Relaxed structures: Zr2SeTe3

The amount of I in strained Zr2SeTe3 was varied, by putting it in place of one Te atom (site 1 of 3) in cells of 24 and 12 atoms. In each cell the atoms and the lattice normal to the strained plane relaxed.

Zr2SeTe3 (P3m1), under -0.5% of biaxial strain in the (0001) plane, relaxed in rev-vdW-DF2 (VASP):
{"group": "P3m1", "cell": {"a": 3.834, "c": 13.615}, "sites": [["Se", "1b", "1/3", "2/3", 0.3789], ["Te", "1b", "1/3", "2/3", 0.1216], ["Te", "1c", "2/3", "1/3", 0.6069], ["Te", "1c", "2/3", "1/3", 0.8831], ["Zr", "1b", "1/3", "2/3", 0.745], ["Zr", "1c", "2/3", "1/3", 0.2645]]}

Zr2SeTe3 (P3m1), under -0.5% of biaxial strain in the (0001) plane, relaxed in LDA (CP2K):
{"group": "P3m1", "cell": {"a": 3.834, "c": 13.269}, "sites": [["Se", "1b", "1/3", "2/3", 0.3797], ["Te", "1b", "1/3", "2/3", 0.1225], ["Te", "1c", "2/3", "1/3", 0.6054], ["Te", "1c", "2/3", "1/3", 0.8821], ["Zr", "1b", "1/3", "2/3", 0.7439], ["Zr", "1c", "2/3", "1/3", 0.2663]]}

I substituting for Te (site 1 of 3) in Zr2SeTe3 (P3m1), under -0.5% of biaxial strain in the (0001) plane, 8.33% I, relaxed in rev-vdW-DF2 (VASP):
{"group": "P3m1", "cell": {"a": 7.668, "c": 13.796}, "sites": [["I", "1a", 0, 0, 0.8841], ["Se", "1b", "1/3", "2/3", 0.3791], ["Se", "3d", 0.3324, 0.1662, 0.3786], ["Te", "1a", 0, 0, 0.6108], ["Te", "1b", "1/3", "2/3", 0.1244], ["Te", "3d", 0.3344, 0.1672, 0.1244], ["Te", "3d", 0.5003, 0.0007, 0.6059], ["Te", "3d", 0.5004, 0.0008, 0.8805], ["Zr", "1a", 0, 0, 0.2656], ["Zr", "1b", "1/3", "2/3", 0.7438], ["Zr", "3d", 0.0003, 0.5002, 0.2661], ["Zr", "3d", 0.3395, 0.1698, 0.7418]]}

I substituting for Te (site 1 of 3) in Zr2SeTe3 (P3m1), under -0.5% of biaxial strain in the (0001) plane, 8.33% I, relaxed in LDA (CP2K):
{"group": "P3m1", "cell": {"a": 7.668, "c": 13.345}, "sites": [["I", "1a", 0, 0, 0.8846], ["Se", "1b", "1/3", "2/3", 0.3805], ["Se", "3d", 0.3318, 0.1659, 0.38], ["Te", "1a", 0, 0, 0.6096], ["Te", "1b", "1/3", "2/3", 0.1244], ["Te", "3d", 0.335, 0.1675, 0.1241], ["Te", "3d", 0.5002, 0.0003, 0.8809], ["Te", "3d", 0.5003, 0.0007, 0.6038], ["Zr", "1a", 0, 0, 0.2669], ["Zr", "1b", "1/3", "2/3", 0.7431], ["Zr", "3d", 0, 0.5, 0.2674], ["Zr", "3d", 0.3406, 0.1703, 0.7408]]}

I substituting for Te (site 1 of 3) in Zr2SeTe3 (P3m1), under -0.5% of biaxial strain in the (0001) plane, 16.7% I, spin-polarized, relaxed in rev-vdW-DF2 (VASP):
12
Lattice="-3.8342 0 0 1.9171 -3.3205 0 0 0 27.6274" pbc="T T T"
Te 0 -2.214 1.702
Zr -1.917 -1.107 3.652
Se 0 -2.214 5.214
Te -1.917 -1.107 8.342
Zr 0 -2.214 10.167
I -1.917 -1.107 12.17
Te 0 -2.214 15.563
Zr -1.917 -1.107 17.521
Se 0 -2.214 19.069
Te -1.917 -1.107 22.236
Zr 0 -2.214 24.123
Te -1.917 -1.107 26.005

I substituting for Te (site 1 of 3) in Zr2SeTe3 (P3m1), under -0.5% of biaxial strain in the (0001) plane, 16.7% I, spin-polarized, relaxed in LDA (CP2K) (doubtful):
12
Lattice="-3.8342 0 0 1.9171 -3.3205 0 0 0 26.6265" pbc="T T T"
Te 0 -2.214 1.609
Zr -1.917 -1.107 3.519
Se 0 -2.214 5.016
Te -1.917 -1.107 7.997
Zr 0 -2.214 9.76
I -1.917 -1.107 11.717
Te 0 -2.214 15.026
Zr -1.917 -1.107 16.937
Se 0 -2.214 18.439
Te -1.917 -1.107 21.413
Zr 0 -2.214 23.245
Te -1.917 -1.107 25.081
